Relaxed structures: WMoS2Se2

Sheets with different numbers of (100) layers were taken from layered WMoS2Se2, stacked as in the bulk. Indices refer to the conventional cell of the ordered crystal (Cm). Each sheet stands free in vacuum, and its atoms and in-plane lattice relaxed.

WMoS2Se2 (Cm), relaxed in r2SCAN+D3(BJ):
{"group": "Cm", "cell": {"a": 26.149, "b": 3.232, "c": 5.592, "beta": 102.32}, "sites": [["Mo", "2a", 0.125, 0.5, 0.9716], ["Mo", "2a", 0.375, 0.5, 0.5338], ["S", "2a", 0.0647, 0.5, 0.2411], ["S", "2a", 0.1853, 0.5, 0.3615], ["S", "2a", 0.3159, 0.5, 0.1402], ["S", "2a", 0.4342, 0, 0.7598], ["Se", "2a", 0.0593, 0, 0.7349], ["Se", "2a", 0.1907, 0, 0.866], ["Se", "2a", 0.3081, 0, 0.6316], ["Se", "2a", 0.4417, 0.5, 0.2651], ["W", "2a", 0.125, 0, 0.4628], ["W", "2a", 0.3749, 0, 0.0314]]}

WMoS2Se2 (Cm), relaxed in PBE+D3(BJ):
{"group": "Cm", "cell": {"a": 25.597, "b": 3.214, "c": 5.558, "beta": 102.49}, "sites": [["Mo", "2a", 0.125, 0.5, 0.9717], ["Mo", "2a", 0.3751, 0.5, 0.5333], ["S", "2a", 0.0628, 0.5, 0.2392], ["S", "2a", 0.1872, 0.5, 0.3632], ["S", "2a", 0.3139, 0.5, 0.1387], ["S", "2a", 0.4362, 0, 0.7609], ["Se", "2a", 0.0571, 0, 0.7339], ["Se", "2a", 0.1929, 0, 0.8691], ["Se", "2a", 0.306, 0, 0.6285], ["Se", "2a", 0.4439, 0.5, 0.2669], ["W", "2a", 0.125, 0, 0.4634], ["W", "2a", 0.3749, 0, 0.0311]]}

A sheet of WMoS2Se2 (Cm), 1 layer, relaxed in r2SCAN+D3(BJ):
6
Lattice="5.6015 0 0 0 3.2333 0 0 0 16.3951" pbc="T T F"
Se 1.814 0 6.519
S 4.605 1.617 6.656
W 3.704 0 8.198
Mo 0.851 1.617 8.198
S 4.605 1.617 9.739
Se 1.814 0 9.876

A sheet of WMoS2Se2 (Cm), 2 layers, relaxed in r2SCAN+D3(BJ):
12
Lattice="5.5949 0 0 0 3.2335 0 0 0 22.6673" pbc="T T F"
Se 1.815 0 6.439
S 4.601 1.617 6.578
W 3.701 0 8.12
Mo 0.853 1.617 8.117
S 4.604 1.617 9.661
Se 1.81 0 9.796
Se 3.779 0 12.814
S 0.979 1.617 13.015
W 1.917 0 14.525
Mo 4.701 1.617 14.524
S 3.769 0 16.036
Se 0.978 1.617 16.232

A sheet of WMoS2Se2 (Cm), 2 layers, relaxed in PBE+D3(BJ):
12
Lattice="5.5634 0 0 0 3.2165 0 0 0 22.6673" pbc="T T F"
Se 1.799 0 6.491
S 4.574 1.608 6.635
W 3.676 0 8.192
Mo 0.846 1.608 8.188
S 4.579 1.608 9.745
Se 1.793 0 9.887
Se 3.764 0 12.727
S 0.973 1.608 12.927
W 1.908 0 14.452
Mo 4.678 1.608 14.454
S 3.753 0 15.979
Se 0.974 1.608 16.179

A sheet of WMoS2Se2 (Cm), 3 layers, relaxed in r2SCAN+D3(BJ):
18
Lattice="5.5949 0 0 0 3.2325 0 0 0 28.8904" pbc="T T F"
Se 1.811 0 6.368
S 4.596 1.616 6.507
W 3.696 0 8.05
Mo 0.849 1.616 8.046
S 4.6 1.616 9.59
Se 1.806 0 9.726
Se 3.783 0 12.737
S 0.981 1.616 12.935
W 1.92 0 14.444
Mo 4.705 1.616 14.446
S 3.771 0 15.958
Se 0.985 1.616 16.15
Se 4.596 1.616 19.164
S 1.796 0 19.301
Mo 3.639 0 20.844
W 0.891 1.616 20.841
S 1.792 0 22.383
Se 4.601 1.616 22.522

A sheet of WMoS2Se2 (Cm), 3 layers, relaxed in PBE+D3(BJ):
18
Lattice="5.5629 0 0 0 3.2152 0 0 0 28.8904" pbc="T T F"
Se 1.802 0 6.489
S 4.577 1.608 6.633
W 3.679 0 8.191
Mo 0.849 1.608 8.186
S 4.582 1.608 9.744
Se 1.796 0 9.886
Se 3.76 0 12.722
S 0.966 1.608 12.919
W 1.902 0 14.443
Mo 4.673 1.608 14.448
S 3.745 0 15.973
Se 0.972 1.608 16.167
Se 4.567 1.608 19.005
S 1.79 0 19.146
Mo 3.621 0 20.704
W 0.887 1.608 20.699
S 1.785 0 22.257
Se 4.574 1.608 22.401

A sheet of WMoS2Se2 (Cm), 5 layers, relaxed in r2SCAN+D3(BJ):
30
Lattice="5.5939 0 0 0 3.2324 0 0 0 41.3857" pbc="T T F"
Se 1.812 0 6.223
S 4.598 1.616 6.362
W 3.698 0 7.905
Mo 0.851 1.616 7.901
S 4.602 1.616 9.445
Se 1.808 0 9.582
Se 3.778 0 12.593
S 0.977 1.616 12.791
W 1.915 0 14.3
Mo 4.699 1.616 14.302
S 3.765 0 15.814
Se 0.98 1.616 16.006
Se 4.595 1.616 19.014
S 1.793 0 19.152
Mo 3.637 0 20.693
W 0.89 1.616 20.693
S 1.793 0 22.233
Se 4.595 1.616 22.371
Se 0.973 1.616 25.376
S 3.765 0 25.574
Mo 1.894 0 27.085
W 4.703 1.616 27.083
S 0.96 1.616 28.598
Se 3.769 0 28.789
Se 1.792 0 31.805
S 4.586 1.616 31.941
W 3.682 0 33.481
Mo 0.835 1.616 33.485
S 4.582 1.616 35.024
Se 1.796 0 35.163

A sheet of WMoS2Se2 (Cm), 5 layers, relaxed in PBE+D3(BJ):
30
Lattice="5.5609 0 0 0 3.2148 0 0 0 41.3857" pbc="T T F"
Se 1.799 0 6.439
S 4.572 1.607 6.582
W 3.675 0 8.14
Mo 0.846 1.607 8.136
S 4.577 1.607 9.694
Se 1.793 0 9.835
Se 3.763 0 12.687
S 0.97 1.607 12.885
W 1.906 0 14.409
Mo 4.675 1.607 14.414
S 3.748 0 15.94
Se 0.976 1.607 16.135
Se 4.563 1.607 18.995
S 1.784 0 19.138
Mo 3.617 0 20.693
W 0.882 1.607 20.692
S 1.784 0 22.247
Se 4.564 1.607 22.391
Se 0.973 1.607 25.249
S 3.741 0 25.447
Mo 1.885 0 26.977
W 4.677 1.607 26.972
S 0.958 1.607 28.502
Se 3.747 0 28.697
Se 1.774 0 31.55
S 4.558 1.607 31.692
W 3.655 0 33.246
Mo 0.827 1.607 33.25
S 4.553 1.607 34.804
Se 1.78 0 34.947
